Mo3Rh (Immm)

This crystal was built from Mo3Ag (Immm; itself made from Mo by substitution) by replacing Ag by Rh.

The DFT code relaxed the cell in r2SCAN, with the DFT code's soft PAW datasets, plane waves to 500 eV, Gaussian smearing of 0.1 eV. A copy was also relaxed with the hybrid HSE06.

Computing times, on virtual CPUs of a shared AMD EPYC server
Method | k-points | One run
r2SCAN | 11×11×11 | 43 s on 1 CPU
r2SCAN+SOC | 11×11×11 | 96 s on 1 CPU
HSE06 | 9×9×9 | 40 s on 4 CPUs
One run is the wall time to compute the 4-atom cell from scratch, at fixed geometry with those k-points, plus any analysis of its bands, orbitals and charges, which differs between methods.

A machine-learned potential finds that this structure, once disturbed, distorts and gains at least 29 meV per atom. The plasma energy is the unscreened one, from the bands' slopes on the Fermi surface, which was sampled on a fine grid of its own, and not on the k-mesh. It is not the plasmon's energy, which is shifted by transitions between bands. Among metals that have been measured, Drude fits to optical data mostly come within 10% of such values for simple and noble metals. They are up to about 40% lower for transition metals and their compounds, and lower still for strongly correlated ones. The mean over directions is a root mean square. The product ρλ of resistivity and mean free path follows from the Fermi surface alone, which was sampled on a fine grid of its own, and not on the k-mesh. It assumes one mean free path λ for all electrons, and gives neither ρ nor λ by itself. The smaller it is, the less resistivity a thin film's or wire's surfaces add. As a guide to real films it is rough: among metals that have been measured, fits to resistivity against thickness match it for some, and are larger for most, at times tenfold. The mean over directions is a harmonic one. HSE06 tends to make a metal's bands too wide and its moments too large, so a GGA is often nearer to measurement.

{"space_group": "Immm (No. 71)", "abc_angstrom": [3.253, 4.377, 8.564], "angles": [90, 90, 90], "sites": [["Mo", "4i", 0, 0, 0.2631], ["Mo", "2d", 0, 0.5, 0], ["Rh", "2b", 0.5, 0, 0]]}

Formation energy (eV/atom): r2SCAN gives 0.099, HSE06 gives 0.108
Volume per atom (Å³): r2SCAN gives 15.24, HSE06 gives 15.00
Drude plasma energy (mean over directions), in eV: r2SCAN gives 5.57
Resistivity times mean free path, ρλ (mean over directions), in 10⁻¹⁶ Ω m²: r2SCAN gives 7.75

It has no band gap in r2SCAN, and the states at the Fermi level are mainly Mo d and Rh d. It has none in HSE06 either.

At 0 K, PBEsol in a DFT program finds no imaginary vibration at the zone centre, though the machine-learned potential MACE-MPA-0 finds it unstable, with imaginary vibration in a supercell of 64 atoms (down to 87i cm⁻¹). In r2SCAN it is unstable against its elements.